Relaxed structures: Si3Ge2Sn

Films of Si3Ge2Sn with (11-20) faces were cut to different thicknesses. Hydrogen caps every broken bond. Indices refer to the conventional cell of the ordered crystal (P3m1). The in-plane lattice was held at the bulk's, and all atoms relaxed.

Si3Ge2Sn (P3m1), relaxed in PBEsol (GPAW):
{"group": "P3m1", "cell": {"a": 4.032, "c": 9.893}, "sites": [["Ge", "1a", 0, 0, 0.4288], ["Ge", "1b", "1/3", "2/3", 0.5116], ["Si", "1b", "1/3", "2/3", 0.7554], ["Si", "1c", "2/3", "1/3", 0.0644], ["Si", "1c", "2/3", "1/3", 0.8271], ["Sn", "1a", 0, 0, 0.1628]]}

The (11-20) surface of Si3Ge2Sn (P3m1), 4.0 Å film, hydrogen-capped, relaxed in PBEsol (GPAW):
24
Lattice="9.8932 0 0 0 6.9831 0 0 0 17.8086" pbc="T T F"
H 8.829 4.9 6.436
H 5.13 6.461 6.622
H 2.25 0.605 6.713
H 8.754 2.011 6.688
H 5.333 2.728 6.706
H 1.939 4.129 6.76
Sn 8.304 5.79 7.817
Si 9.23 1.196 7.864
Ge 5.691 5.772 7.908
Si 1.678 1.228 7.964
Si 2.442 3.459 8.016
Ge 4.836 3.49 7.977
Si 1.678 4.719 9.845
Si 2.442 6.951 9.792
Ge 4.836 6.982 9.832
Ge 5.691 2.28 9.901
Si 9.23 4.688 9.945
Sn 8.304 2.298 9.991
H 1.939 0.638 11.048
H 2.25 4.097 11.096
H 8.754 5.503 11.121
H 5.333 6.219 11.103
H 5.13 2.969 11.186
H 8.829 1.409 11.372

The (11-20) surface of Si3Ge2Sn (P3m1), 6.0 Å film, hydrogen-capped, relaxed in PBEsol (GPAW):
30
Lattice="9.8932 0 0 0 6.9831 0 0 0 19.8228" pbc="T T F"
H 8.753 4.856 6.414
H 8.86 2.002 6.602
H 5.305 2.772 6.673
H 5.077 6.513 6.673
H 2.349 0.585 6.797
H 1.895 4.092 6.789
Si 9.27 1.178 7.797
Sn 8.279 5.801 7.78
Ge 5.663 5.799 7.937
Si 1.712 1.2 8.022
Ge 4.821 3.505 7.968
Si 2.427 3.46 8.053
Ge 4.848 0.004 9.911
Ge 5.692 2.313 9.911
Sn 8.324 2.291 9.911
Si 1.661 4.695 9.911
Si 9.202 4.699 9.911
Si 2.431 6.961 9.911
Si 1.712 1.2 11.801
Si 2.427 3.46 11.769
Ge 4.821 3.505 11.855
Ge 5.663 5.799 11.886
Si 9.27 1.178 12.026
Sn 8.279 5.801 12.042
H 2.349 0.585 13.026
H 1.895 4.092 13.034
H 5.077 6.513 13.15
H 8.86 2.002 13.221
H 5.305 2.772 13.15
H 8.753 4.856 13.408

The (11-20) surface of Si3Ge2Sn (P3m1), 8.1 Å film, hydrogen-capped, relaxed in PBEsol (GPAW):
36
Lattice="9.8932 0 0 0 6.9831 0 0 0 21.8369" pbc="T T F"
H 8.713 4.857 6.36
H 8.915 1.999 6.555
H 5.303 2.772 6.678
H 5.068 6.524 6.681
H 2.39 0.576 6.848
H 1.851 4.094 6.84
Sn 8.281 5.802 7.741
Si 9.284 1.171 7.762
Ge 5.661 5.806 7.941
Ge 4.812 3.515 7.966
Si 1.72 1.191 8.057
Si 2.425 3.457 8.085
Ge 4.845 0.003 9.929
Ge 5.675 2.324 9.915
Sn 8.305 2.299 9.856
Si 9.22 4.685 9.86
Si 1.677 4.678 9.959
Si 2.423 6.966 9.966
Si 1.677 1.187 11.877
Si 2.423 3.474 11.871
Ge 4.845 3.495 11.908
Ge 5.675 5.815 11.921
Si 9.22 1.193 11.977
Sn 8.305 5.791 11.981
Si 1.72 4.683 13.78
Si 2.425 6.948 13.752
Ge 4.812 0.024 13.871
Ge 5.661 2.315 13.896
Sn 8.281 2.311 14.096
Si 9.284 4.662 14.075
H 1.851 0.602 14.997
H 2.39 4.068 14.989
H 5.068 3.032 15.156
H 5.303 6.264 15.159
H 8.915 5.49 15.282
H 8.713 1.365 15.477
